Relaxed structures: InGaBi2

The outermost plane of Bi on both faces of a (110) film of InGaBi2 was replaced by P, As or Sb. The film has 24 atoms in its cell. They relaxed, at the in-plane lattice that an earlier step gave it.

A (110) film of InGaBi2, about 13 Å thick (on the ordered crystal's own axes), relaxed in PBEsol:
24
Lattice="11.6893 0.0051 0 -0.2107 4.3685 0 0 0 25.0266" pbc="T T F"
Bi 0.74 3.555 7.084
In 8.194 4.024 7.217
Bi 4.775 2.847 7.486
Ga 10.095 2.011 7.564
Ga 2.248 1.61 8.407
Bi 6.391 0.927 9.164
Bi 11.019 0.188 9.566
In 3.342 4.034 9.976
In 8.399 2.892 10.419
Bi 1.098 2.345 11.282
Bi 4.93 1.76 12.026
Ga 9.689 1.225 12.225
Ga 2.426 0.357 12.801
Bi 6.974 4.19 13.001
Bi 10.807 3.606 13.744
In 3.505 3.059 14.608
In 8.562 1.916 15.05
Bi 1.096 1.394 15.46
Bi 5.724 0.655 15.863
Ga 9.656 4.341 16.619
Bi 7.13 3.103 17.541
Ga 1.809 3.939 17.463
In 3.71 1.927 17.809
Bi 11.164 2.395 17.943

A (110) film of InGaBi2, about 13 Å thick (on the ordered crystal's own axes), with P for the outermost Bi, relaxed in PBEsol:
24
Lattice="11.6893 0.0051 0 -0.2107 4.3685 0 0 0 23.8621" pbc="T T F"
In 8.595 4.232 6.75
Ga 10.502 2.146 6.939
Bi 4.69 2.923 6.877
P 0.764 3.473 6.906
Ga 2.142 1.749 7.845
Bi 6.433 0.946 8.383
Bi 11.227 0.138 9.057
In 3.307 4.178 9.333
In 8.339 3.035 9.836
Bi 1.22 2.437 10.85
Bi 4.999 1.758 11.32
Ga 9.523 1.184 11.54
Ga 2.592 0.398 12.322
Bi 6.905 4.193 12.542
Bi 10.685 3.514 13.012
In 3.566 2.915 14.026
In 8.598 1.772 14.529
Bi 0.889 1.444 14.805
Bi 5.682 0.636 15.479
Ga 9.763 4.201 16.017
Ga 1.402 3.804 16.923
P 11.141 2.477 16.956
Bi 7.214 3.027 16.985
In 3.309 1.718 17.112

A (110) film of InGaBi2, about 13 Å thick (on the ordered crystal's own axes), with P for the outermost Bi, relaxed in r2SCAN:
24
Lattice="11.6893 0.0051 0 -0.2107 4.3685 0 0 0 23.8621" pbc="T T F"
In 8.899 0.082 6.403
Ga 10.529 2.333 6.769
Bi 4.816 2.966 6.792
P 0.854 3.51 6.755
Ga 2.225 1.957 7.907
Bi 6.597 0.955 8.229
Bi 11.213 0.237 8.796
In 3.372 4.314 9.226
In 8.487 3.037 9.883
Bi 1.283 2.62 10.845
Bi 5.09 1.717 11.195
Ga 9.458 1.028 11.605
Ga 2.657 0.554 12.257
Bi 6.815 4.233 12.667
Bi 10.622 3.33 13.017
In 3.417 2.913 13.979
In 8.533 1.636 14.637
Bi 0.902 1.345 15.066
Bi 5.518 0.627 15.633
Ga 9.68 3.993 15.955
P 11.05 2.44 17.107
Bi 7.088 2.984 17.07
Ga 1.376 3.618 17.093
In 3.216 1.5 17.459

A (110) film of InGaBi2, about 13 Å thick (on the ordered crystal's own axes), with As for the outermost Bi, relaxed in PBEsol:
24
Lattice="11.6893 0.0051 0 -0.2107 4.3685 0 0 0 23.8621" pbc="T T F"
In 8.488 4.184 6.71
As 0.766 3.509 6.829
Bi 4.677 2.867 6.88
Ga 10.392 2.122 6.971
Ga 2.153 1.667 7.84
Bi 6.407 0.921 8.429
Bi 11.126 0.152 9.057
In 3.334 4.101 9.362
In 8.322 2.961 9.831
Bi 1.177 2.394 10.794
Bi 4.969 1.758 11.366
Ga 9.578 1.214 11.589
Ga 2.537 0.368 12.273
Bi 6.936 4.193 12.496
Bi 10.728 3.556 13.068
In 3.582 2.99 14.032
In 8.57 1.849 14.5
Bi 0.989 1.43 14.805
Bi 5.708 0.661 15.433
Ga 9.752 4.283 16.022
Ga 1.512 3.828 16.891
As 11.139 2.441 17.033
Bi 7.228 3.084 16.982
In 3.417 1.767 17.152

A (110) film of InGaBi2, about 13 Å thick (on the ordered crystal's own axes), with As for the outermost Bi, relaxed in r2SCAN:
24
Lattice="11.6893 0.0051 0 -0.2107 4.3685 0 0 0 23.8621" pbc="T T F"
In 8.772 0.272 6.248
Ga 10.345 2.507 6.755
Bi 4.686 2.845 6.809
As 0.842 3.649 6.817
Ga 2.133 1.768 7.878
Bi 6.534 0.903 8.216
Bi 10.879 0.365 8.82
In 3.406 4.161 9.299
In 8.32 2.924 9.949
Bi 1.191 2.482 10.725
Bi 5.012 1.702 11.284
Ga 9.608 1.125 11.683
Ga 2.507 0.457 12.179
Bi 6.892 4.248 12.578
Bi 10.713 3.468 13.137
In 3.585 3.027 13.913
In 8.499 1.79 14.563
Bi 1.236 1.217 15.043
Bi 5.581 0.679 15.646
Ga 9.772 4.183 15.984
As 11.063 2.302 17.045
Bi 7.218 3.105 17.054
Ga 1.56 3.443 17.107
In 3.343 1.31 17.614

A (110) film of InGaBi2, about 13 Å thick (on the ordered crystal's own axes), with Sb for the outermost Bi, relaxed in PBEsol:
24
Lattice="11.6893 0.0051 0 -0.2107 4.3685 0 0 0 23.8621" pbc="T T F"
Sb 0.768 3.557 6.635
In 8.276 4.119 6.622
Bi 4.735 2.834 6.899
Ga 10.167 2.09 6.973
Ga 2.222 1.595 7.819
Bi 6.398 0.921 8.537
Bi 11.001 0.203 8.997
In 3.361 4.027 9.397
In 8.368 2.89 9.842
Bi 1.115 2.351 10.707
Bi 4.933 1.751 11.427
Ga 9.68 1.23 11.65
Ga 2.435 0.352 12.212
Bi 6.971 4.199 12.435
Bi 10.79 3.6 13.155
In 3.537 3.061 14.02
In 8.543 1.923 14.465
Bi 1.114 1.378 14.865
Bi 5.718 0.661 15.325
Ga 9.682 4.355 16.043
Ga 1.738 3.86 16.889
Bi 7.17 3.117 16.963
In 3.628 1.832 17.24
Sb 11.136 2.393 17.227
